Relaxed structures: Lu3AlO6

One point defect at a time was put into Lu3AlO6: Al vacancy (site 2 of 2); Al-on-Lu antisite; Lu interstitial. The perfect cell has 40 atoms. Its lattice was held, and the atoms relaxed.

Lu3AlO6 (R-3), relaxed in r2SCAN:
{"group": "R-3", "cell": {"a": 9.057, "c": 10.423}, "sites": [["Al", "3a", 0, 0, 0], ["Al", "3b", 0, 0, 0.5], ["Lu", "18f", 0.0418, 0.7739, 0.2034], ["O", "18f", 0.0272, 0.8298, 0.4027], ["O", "18f", 0.0274, 0.8456, 0.8888]]}

Lu3AlO6 (R-3), relaxed in r2SCAN+D4:
{"group": "R-3", "cell": {"a": 9.047, "c": 10.406}, "sites": [["Al", "3a", 0, 0, 0], ["Al", "3b", 0, 0, 0.5], ["Lu", "18f", 0.0419, 0.7739, 0.2033], ["O", "18f", 0.0271, 0.8298, 0.4027], ["O", "18f", 0.0274, 0.8455, 0.8889]]}

A neutral Al vacancy (site 2 of 2) in Lu3AlO6 (R-3), 40-atom cell, spin-polarized, relaxed in r2SCAN:
{"group": "R-3", "cell": {"a": 9.057, "c": 20.846}, "sites": [["Al", "3a", 0, 0, 0], ["Al", "6c", 0, 0, 0.2538], ["Lu", "18f", 0.0416, 0.7698, 0.649], ["Lu", "18f", 0.0419, 0.7785, 0.1495], ["O", "18f", 0.0217, 0.8298, 0.048], ["O", "18f", 0.027, 0.8473, 0.3104], ["O", "18f", 0.0299, 0.8476, 0.8004], ["O", "18f", 0.0339, 0.7931, 0.5503]]}

A neutral Al vacancy (site 2 of 2) in Lu3AlO6 (R-3), 40-atom cell, spin-polarized, relaxed in PBEsol:
{"group": "R-3", "cell": {"a": 9.038, "c": 20.808}, "sites": [["Al", "3a", 0, 0, 0], ["Al", "6c", 0, 0, 0.2541], ["Lu", "18f", 0.0416, 0.7694, 0.6485], ["Lu", "18f", 0.0424, 0.7787, 0.1494], ["O", "18f", 0.0212, 0.8286, 0.0479], ["O", "18f", 0.0271, 0.8474, 0.311], ["O", "18f", 0.0301, 0.8477, 0.8006], ["O", "18f", 0.0336, 0.7917, 0.55]]}

A neutral Al vacancy (site 2 of 2) in Lu3AlO6 (R-3), 40-atom cell, spin-polarized, relaxed in r2SCAN+D4:
{"group": "R-3", "cell": {"a": 9.047, "c": 20.811}, "sites": [["Al", "3a", 0, 0, 0], ["Al", "6c", 0, 0, 0.2538], ["Lu", "18f", 0.0417, 0.7699, 0.649], ["Lu", "18f", 0.042, 0.7784, 0.1495], ["O", "18f", 0.0216, 0.8297, 0.0481], ["O", "18f", 0.0271, 0.8472, 0.3104], ["O", "18f", 0.0299, 0.8475, 0.8005], ["O", "18f", 0.0338, 0.7935, 0.5503]]}

A neutral Al-on-Lu antisite in Lu3AlO6 (R-3), 40-atom cell, relaxed in r2SCAN:
40
Lattice="0 5.2291 6.9486 4.5285 2.6145 -6.9486 -4.5285 2.6145 -6.9486" pbc="T T T"
O 1.656 5.003 -9.715
O -0.639 6.736 -9.701
O -1.036 3.654 -9.623
Al -0.007 5.19 -8.668
O 0.543 3.631 -7.69
O -1.673 5.456 -7.695
O 1.04 6.549 -7.689
Al -4.52 2.614 -6.948
O 2.987 2.83 -5.792
O -3.591 3.825 -5.789
O 0.55 9.028 -5.785
Lu 0.808 3.142 -5.612
Lu -2.239 5.551 -5.611
Lu 1.405 7.002 -5.619
Lu -2.281 2.282 -4.88
Lu 3.694 4.71 -4.812
Lu -1.411 8.662 -4.8
O -0.57 6.641 -4.67
O -0.968 4.028 -4.579
O 1.525 5.049 -4.584
Al -0.015 5.299 -3.431
O 0.586 3.829 -2.309
O -1.462 5.606 -2.194
O 0.822 6.532 -2.183
Lu 1.437 1.727 -2.106
Lu -3.65 5.77 -2.11
Lu 2.248 8.19 -2.128
Lu -1.37 3.477 -1.375
Lu 2.23 4.919 -1.364
Al -0.806 7.284 -1.327
O -0.561 1.42 -1.172
O 3.611 6.652 -1.202
O -2.871 7.621 -1.102
O -0.657 6.797 0.53
O -1.004 3.88 0.71
O 1.678 5.011 0.718
Al 0.002 5.229 1.683
O -1.661 5.46 2.71
O 0.98 6.585 2.715
O 0.662 3.678 2.751

A neutral Al-on-Lu antisite in Lu3AlO6 (R-3), 40-atom cell, relaxed in PBEsol:
40
Lattice="0 5.2184 6.9359 4.5192 2.6092 -6.9359 -4.5192 2.6092 -6.9359" pbc="T T T"
O 1.663 4.991 -9.69
O -0.639 6.736 -9.682
O -1.034 3.669 -9.619
Al -0.012 5.177 -8.66
O 0.526 3.601 -7.68
O -1.679 5.447 -7.681
O 1.04 6.538 -7.677
Al -4.506 2.61 -6.936
O 2.978 2.827 -5.78
O -3.581 3.818 -5.77
O 0.552 9.007 -5.771
Lu 0.807 3.134 -5.598
Lu -2.234 5.54 -5.602
Lu 1.4 6.987 -5.611
Lu -2.277 2.276 -4.864
Lu 3.686 4.702 -4.804
Lu -1.408 8.647 -4.796
O -0.57 6.631 -4.666
O -0.969 4.017 -4.575
O 1.522 5.034 -4.585
Al -0.015 5.287 -3.425
O 0.588 3.815 -2.302
O -1.461 5.59 -2.183
O 0.828 6.514 -2.177
Lu 1.433 1.729 -2.107
Lu -3.642 5.756 -2.109
Lu 2.245 8.17 -2.125
Lu -1.367 3.469 -1.371
Lu 2.228 4.91 -1.361
Al -0.804 7.277 -1.314
O -0.559 1.419 -1.176
O 3.606 6.638 -1.206
O -2.856 7.608 -1.105
O -0.66 6.78 0.549
O -1.008 3.865 0.71
O 1.681 5.001 0.716
Al 0 5.22 1.68
O 0.664 3.665 2.744
O -1.667 5.444 2.711
O 0.983 6.578 2.71

A neutral Al-on-Lu antisite in Lu3AlO6 (R-3), 40-atom cell, relaxed in r2SCAN+D4:
40
Lattice="0 5.2232 6.937 4.5234 2.6116 -6.937 -4.5234 2.6116 -6.937" pbc="T T T"
O 1.653 4.999 -9.701
O -0.639 6.727 -9.686
O -1.035 3.639 -9.602
Al -0.004 5.186 -8.651
O 0.55 3.634 -7.675
O -1.671 5.449 -7.681
O 1.038 6.544 -7.676
O 2.983 2.826 -5.781
O -3.587 3.821 -5.78
O 0.549 9.017 -5.774
Lu 0.808 3.139 -5.602
Lu -2.236 5.545 -5.601
Lu 1.404 6.994 -5.609
Lu -2.278 2.279 -4.874
Lu 3.69 4.705 -4.806
Lu -1.41 8.651 -4.791
O -0.569 6.633 -4.664
O -0.968 4.023 -4.571
O 1.524 5.043 -4.575
Al -0.015 5.293 -3.426
O 0.586 3.823 -2.305
O -1.462 5.6 -2.192
O 0.822 6.525 -2.179
Lu 1.435 1.725 -2.101
Lu -3.647 5.763 -2.106
Lu 2.244 8.182 -2.124
Lu -1.369 3.473 -1.375
Lu 2.228 4.914 -1.363
Al -0.808 7.275 -1.329
O -0.561 1.419 -1.17
O 3.605 6.644 -1.201
O -2.871 7.61 -1.098
Al -4.516 7.833 0.001
O -0.656 6.791 0.527
O -1.002 3.876 0.707
O 1.677 5.007 0.717
Al 0.003 5.223 1.68
O 0.662 3.674 2.747
O -1.658 5.454 2.705
O 0.978 6.578 2.712

A neutral Lu interstitial in Lu3AlO6 (R-3), 40-atom cell, spin-polarized, relaxed in r2SCAN:
{"group": "R3", "cell": {"a": 9.057, "c": 20.846}, "sites": [["Al", "3a", 0, 0, 0.2432], ["Al", "3a", 0, 0, 0.507], ["Al", "3a", 0, 0, 0.8025], ["Al", "3a", 0, 0, 0.9982], ["Lu", "3a", 0, 0, 0.6691], ["Lu", "9b", 0.0285, 0.7777, 0.8962], ["Lu", "9b", 0.0323, 0.7832, 0.3953], ["Lu", "9b", 0.0867, 0.3627, 0.258], ["Lu", "9b", 0.1123, 0.4, 0.7623], ["O", "9b", 0.0122, 0.8274, 0.2935], ["O", "9b", 0.0188, 0.7987, 0.7923], ["O", "9b", 0.0317, 0.8469, 0.0526], ["O", "9b", 0.0319, 0.8541, 0.568], ["O", "9b", 0.1319, 0.4227, 0.3585], ["O", "9b", 0.1701, 0.4836, 0.6142], ["O", "9b", 0.1769, 0.4708, 0.8604], ["O", "9b", 0.1775, 0.4847, 0.1194]]}

A neutral Lu interstitial in Lu3AlO6 (R-3), 40-atom cell, spin-polarized, relaxed in PBEsol:
{"group": "R3", "cell": {"a": 9.038, "c": 20.808}, "sites": [["Al", "3a", 0, 0, 0.2431], ["Al", "3a", 0, 0, 0.5071], ["Al", "3a", 0, 0, 0.803], ["Al", "3a", 0, 0, 0.998], ["Lu", "3a", 0, 0, 0.6688], ["Lu", "9b", 0.0286, 0.7764, 0.8962], ["Lu", "9b", 0.0322, 0.7835, 0.3952], ["Lu", "9b", 0.0864, 0.3627, 0.258], ["Lu", "9b", 0.1123, 0.3996, 0.7623], ["O", "9b", 0.0125, 0.8267, 0.2934], ["O", "9b", 0.0184, 0.7969, 0.7924], ["O", "9b", 0.0321, 0.8544, 0.5687], ["O", "9b", 0.0322, 0.8468, 0.0525], ["O", "9b", 0.1323, 0.4231, 0.3587], ["O", "9b", 0.1699, 0.4835, 0.6137], ["O", "9b", 0.1768, 0.47, 0.8604], ["O", "9b", 0.1768, 0.4842, 0.1193]]}

A neutral Lu interstitial in Lu3AlO6 (R-3), 40-atom cell, spin-polarized, relaxed in r2SCAN+D4:
{"group": "R3", "cell": {"a": 9.047, "c": 20.811}, "sites": [["Al", "3a", 0, 0, 0.2431], ["Al", "3a", 0, 0, 0.5071], ["Al", "3a", 0, 0, 0.8024], ["Al", "3a", 0, 0, 0.9982], ["Lu", "3a", 0, 0, 0.6692], ["Lu", "9b", 0.0285, 0.7776, 0.8962], ["Lu", "9b", 0.0322, 0.7833, 0.3953], ["Lu", "9b", 0.0867, 0.3627, 0.2579], ["Lu", "9b", 0.1123, 0.3999, 0.7622], ["O", "9b", 0.0121, 0.8273, 0.2935], ["O", "9b", 0.0186, 0.7986, 0.7923], ["O", "9b", 0.0318, 0.8468, 0.0526], ["O", "9b", 0.032, 0.8541, 0.5681], ["O", "9b", 0.1318, 0.4225, 0.3585], ["O", "9b", 0.17, 0.4835, 0.6143], ["O", "9b", 0.177, 0.4707, 0.8604], ["O", "9b", 0.1773, 0.4846, 0.1195]]}
